Relaxed structures: Be2Mn

One point defect at a time was put into Be2Mn: Be vacancy (site 1 of 2); Mn vacancy; Be-on-Mn antisite. The perfect cell has 36 atoms. Its lattice was held, and the atoms relaxed.

Be2Mn (P63/mmc), relaxed in PBEsol (GPAW):
{"group": "P6_3/mmc", "cell": {"a": 4.126, "c": 6.719}, "sites": [["Be", "2a", 0, 0, 0], ["Be", "6h", 0.1704, 0.3408, 0.25], ["Mn", "4f", "1/3", "2/3", 0.5608]]}

A neutral Be vacancy (site 1 of 2) in Be2Mn (P63/mmc), 36-atom cell, relaxed in PBEsol (GPAW):
{"group": "P-31m", "cell": {"a": 7.147, "c": 6.719}, "sites": [["Be", "1b", 0, 0, 0.5], ["Be", "2c", "1/3", "2/3", 0], ["Be", "2d", "1/3", "2/3", 0.5], ["Be", "6k", 0, 0.1682, 0.2408], ["Be", "12l", 0.1632, 0.4946, 0.2509], ["Mn", "6k", 0, 0.3322, 0.5627], ["Mn", "6k", 0, 0.3356, 0.9401]]}
